Relaxed structures: Ba2IrZnO6

Hydrostatic pressure was applied to Ba2IrZnO6. The atoms and the lattice relaxed at each pressure.

Ba2IrZnO6 (Fm-3m), spin-polarized, not the ground state, relaxed in HSE06 (our DFT code):
{"group": "Fm-3m", "cell": {"a": 8.087}, "sites": [["Ba", "8c", 0.25, 0.25, 0.25], ["Ir", "4b", 0, 0, 0.5], ["O", "24e", 0, 0, 0.2622], ["Zn", "4a", 0, 0, 0]]}

Ba2IrZnO6 (Fm-3m), spin-polarized, not the ground state, relaxed in AM05+U (VASP):
{"group": "Fm-3m", "cell": {"a": 7.99}, "sites": [["Ba", "8c", 0.25, 0.25, 0.25], ["Ir", "4b", 0, 0, 0.5], ["O", "24e", 0, 0, 0.2563], ["Zn", "4a", 0, 0, 0]]}

Ba2IrZnO6 (Fm-3m), spin-polarized, not the ground state, relaxed in MS-B86bl (VASP):
{"group": "Fm-3m", "cell": {"a": 8.173}, "sites": [["Ba", "8c", 0.25, 0.25, 0.25], ["Ir", "4b", 0, 0, 0.5], ["O", "24e", 0, 0, 0.2604], ["Zn", "4a", 0, 0, 0]]}

Ba2IrZnO6 (Fm-3m), spin-polarized, not the ground state, relaxed in LDA (SIESTA) (doubtful):
{"group": "Fm-3m", "cell": {"a": 7.971}, "sites": [["Ba", "8c", 0.25, 0.25, 0.25], ["Ir", "4b", 0, 0, 0.5], ["O", "24e", 0, 0, 0.2583], ["Zn", "4a", 0, 0, 0]]}

Ba2IrZnO6 (Fm-3m), at 3 GPa, spin-polarized, not the ground state, relaxed in HSE06 (our DFT code):
{"group": "Fm-3m", "cell": {"a": 8.031}, "sites": [["Ba", "8c", 0.25, 0.25, 0.25], ["Ir", "4b", 0, 0, 0.5], ["O", "24e", 0, 0, 0.2614], ["Zn", "4a", 0, 0, 0]]}

Ba2IrZnO6 (Fm-3m), at 3 GPa, spin-polarized, not the ground state, relaxed in PBEsol (our DFT code):
{"group": "Fm-3m", "cell": {"a": 7.987}, "sites": [["Ba", "8c", 0.25, 0.25, 0.25], ["Ir", "4b", 0, 0, 0.5], ["O", "24e", 0, 0, 0.2584], ["Zn", "4a", 0, 0, 0]]}

Ba2IrZnO6 (Fm-3m), at 3 GPa, spin-polarized, not the ground state, relaxed in r2SCAN (our DFT code):
{"group": "Fm-3m", "cell": {"a": 8.041}, "sites": [["Ba", "8c", 0.25, 0.25, 0.25], ["Ir", "4b", 0, 0, 0.5], ["O", "24e", 0, 0, 0.2595], ["Zn", "4a", 0, 0, 0]]}

Ba2IrZnO6 (Fm-3m), at 3 GPa, spin-polarized, not the ground state, relaxed in AM05+U (VASP):
{"group": "Fm-3m", "cell": {"a": 7.934}, "sites": [["Ba", "8c", 0.25, 0.25, 0.25], ["Ir", "4b", 0, 0, 0.5], ["O", "24e", 0, 0, 0.2555], ["Zn", "4a", 0, 0, 0]]}

Ba2IrZnO6 (Fm-3m), at 3 GPa, spin-polarized, not the ground state, relaxed in MS-B86bl (VASP):
{"group": "Fm-3m", "cell": {"a": 8.112}, "sites": [["Ba", "8c", 0.25, 0.25, 0.25], ["Ir", "4b", 0, 0, 0.5], ["O", "24e", 0, 0, 0.2595], ["Zn", "4a", 0, 0, 0]]}

Ba2IrZnO6 (Fm-3m), at 6 GPa, spin-polarized, not the ground state, relaxed in HSE06 (our DFT code):
{"group": "Fm-3m", "cell": {"a": 7.981}, "sites": [["Ba", "8c", 0.25, 0.25, 0.25], ["Ir", "4b", 0, 0, 0.5], ["O", "24e", 0, 0, 0.2607], ["Zn", "4a", 0, 0, 0]]}

Ba2IrZnO6 (Fm-3m), at 6 GPa, spin-polarized, not the ground state, relaxed in PBEsol (our DFT code):
{"group": "Fm-3m", "cell": {"a": 7.939}, "sites": [["Ba", "8c", 0.25, 0.25, 0.25], ["Ir", "4b", 0, 0, 0.5], ["O", "24e", 0, 0, 0.2578], ["Zn", "4a", 0, 0, 0]]}

Ba2IrZnO6 (Fm-3m), at 6 GPa, spin-polarized, not the ground state, relaxed in r2SCAN (our DFT code):
{"group": "Fm-3m", "cell": {"a": 7.992}, "sites": [["Ba", "8c", 0.25, 0.25, 0.25], ["Ir", "4b", 0, 0, 0.5], ["O", "24e", 0, 0, 0.2588], ["Zn", "4a", 0, 0, 0]]}

Ba2IrZnO6 (Fm-3m), at 6 GPa, spin-polarized, not the ground state, relaxed in AM05+U (VASP) (doubtful):
{"group": "Fm-3m", "cell": {"a": 7.883}, "sites": [["Ba", "8c", 0.25, 0.25, 0.25], ["Ir", "4b", 0, 0, 0.5], ["O", "24e", 0, 0, 0.2547], ["Zn", "4a", 0, 0, 0]]}

Ba2IrZnO6 (Fm-3m), at 6 GPa, spin-polarized, not the ground state, relaxed in MS-B86bl (VASP):
{"group": "Fm-3m", "cell": {"a": 8.053}, "sites": [["Ba", "8c", 0.25, 0.25, 0.25], ["Ir", "4b", 0, 0, 0.5], ["O", "24e", 0, 0, 0.2587], ["Zn", "4a", 0, 0, 0]]}

Ba2IrZnO6 (Fm-3m), at 12 GPa, spin-polarized, not the ground state, relaxed in HSE06 (our DFT code):
{"group": "Fm-3m", "cell": {"a": 7.893}, "sites": [["Ba", "8c", 0.25, 0.25, 0.25], ["Ir", "4b", 0, 0, 0.5], ["O", "24e", 0, 0, 0.2594], ["Zn", "4a", 0, 0, 0]]}

Ba2IrZnO6 (Fm-3m), at 12 GPa, spin-polarized, not the ground state, relaxed in PBEsol (our DFT code):
{"group": "Fm-3m", "cell": {"a": 7.852}, "sites": [["Ba", "8c", 0.25, 0.25, 0.25], ["Ir", "4b", 0, 0, 0.5], ["O", "24e", 0, 0, 0.2566], ["Zn", "4a", 0, 0, 0]]}

Ba2IrZnO6 (Fm-3m), at 12 GPa, spin-polarized, not the ground state, relaxed in r2SCAN (our DFT code):
{"group": "Fm-3m", "cell": {"a": 7.905}, "sites": [["Ba", "8c", 0.25, 0.25, 0.25], ["Ir", "4b", 0, 0, 0.5], ["O", "24e", 0, 0, 0.2576], ["Zn", "4a", 0, 0, 0]]}

Ba2IrZnO6 (Fm-3m), at 12 GPa, spin-polarized, not the ground state, relaxed in AM05+U (VASP) (doubtful):
{"group": "Fm-3m", "cell": {"a": 7.794}, "sites": [["Ba", "8c", 0.25, 0.25, 0.25], ["Ir", "4b", 0, 0, 0.5], ["O", "24e", 0, 0, 0.2534], ["Zn", "4a", 0, 0, 0]]}

Ba2IrZnO6 (Fm-3m), at 12 GPa, spin-polarized, not the ground state, relaxed in MS-B86bl (VASP):
{"group": "Fm-3m", "cell": {"a": 7.959}, "sites": [["Ba", "8c", 0.25, 0.25, 0.25], ["Ir", "4b", 0, 0, 0.5], ["O", "24e", 0, 0, 0.2575], ["Zn", "4a", 0, 0, 0]]}

Ba2IrZnO6 (Fm-3m), at 12 GPa, spin-polarized, not the ground state, relaxed in LDA (SIESTA) (doubtful):
{"group": "Fm-3m", "cell": {"a": 7.803}, "sites": [["Ba", "8c", 0.25, 0.25, 0.25], ["Ir", "4b", 0, 0, 0.5], ["O", "24e", 0, 0, 0.2561], ["Zn", "4a", 0, 0, 0]]}
